Relaxed structures: Yb2RuH6

One point defect at a time was put into Yb2RuH6: Yb vacancy; He interstitial. The perfect cell has 36 atoms. Its lattice was held, and the atoms relaxed.

Yb2RuH6 (Fm-3m), relaxed in r2SCAN (VASP):
{"group": "Fm-3m", "cell": {"a": 7.03}, "sites": [["H", "24e", 0, 0, 0.242], ["Ru", "4a", 0, 0, 0], ["Yb", "8c", 0.25, 0.25, 0.25]]}

Yb2RuH6 (Fm-3m), relaxed in PBEsol (VASP):
{"group": "Fm-3m", "cell": {"a": 6.968}, "sites": [["H", "24e", 0, 0, 0.2445], ["Ru", "4a", 0, 0, 0], ["Yb", "8c", 0.25, 0.25, 0.25]]}

A neutral Yb vacancy in Yb2RuH6 (Fm-3m), 36-atom cell, spin-polarized, relaxed in r2SCAN (VASP):
{"group": "P-43m", "cell": {"a": 7.03}, "sites": [["H", "12i", 0.0132, 0.2638, 0.7362], ["H", "12i", 0.2528, 0.2528, 0.5038], ["Ru", "4e", 0.2537, 0.2537, 0.7463], ["Yb", "1b", 0.5, 0.5, 0.5], ["Yb", "3c", 0, 0.5, 0.5], ["Yb", "3d", 0, 0, 0.5]]}

A neutral Yb vacancy in Yb2RuH6 (Fm-3m), 36-atom cell, spin-polarized, relaxed in PBEsol (VASP):
{"group": "P-43m", "cell": {"a": 6.968}, "sites": [["H", "12i", 0.0093, 0.2646, 0.7354], ["H", "12i", 0.2533, 0.2533, 0.5027], ["Ru", "4e", 0.2523, 0.2523, 0.7477], ["Yb", "1b", 0.5, 0.5, 0.5], ["Yb", "3c", 0, 0.5, 0.5], ["Yb", "3d", 0, 0, 0.5]]}

A neutral He interstitial in Yb2RuH6 (Fm-3m), 36-atom cell, relaxed in r2SCAN (VASP):
{"group": "Pm-3m", "cell": {"a": 7.03}, "sites": [["H", "6e", 0, 0, 0.2419], ["H", "6f", 0.2376, 0.5, 0.5], ["H", "12h", 0, 0.258, 0.5], ["He", "1b", 0.5, 0.5, 0.5], ["Ru", "1a", 0, 0, 0], ["Ru", "3c", 0, 0.5, 0.5], ["Yb", "8g", 0.2495, 0.2495, 0.2495]]}

A neutral He interstitial in Yb2RuH6 (Fm-3m), 36-atom cell, relaxed in PBEsol (VASP):
{"group": "Pm-3m", "cell": {"a": 6.968}, "sites": [["H", "6e", 0, 0, 0.2443], ["H", "6f", 0.2398, 0.5, 0.5], ["H", "12h", 0, 0.2555, 0.5], ["He", "1b", 0.5, 0.5, 0.5], ["Ru", "1a", 0, 0, 0], ["Ru", "3c", 0, 0.5, 0.5], ["Yb", "8g", 0.2495, 0.2495, 0.2495]]}
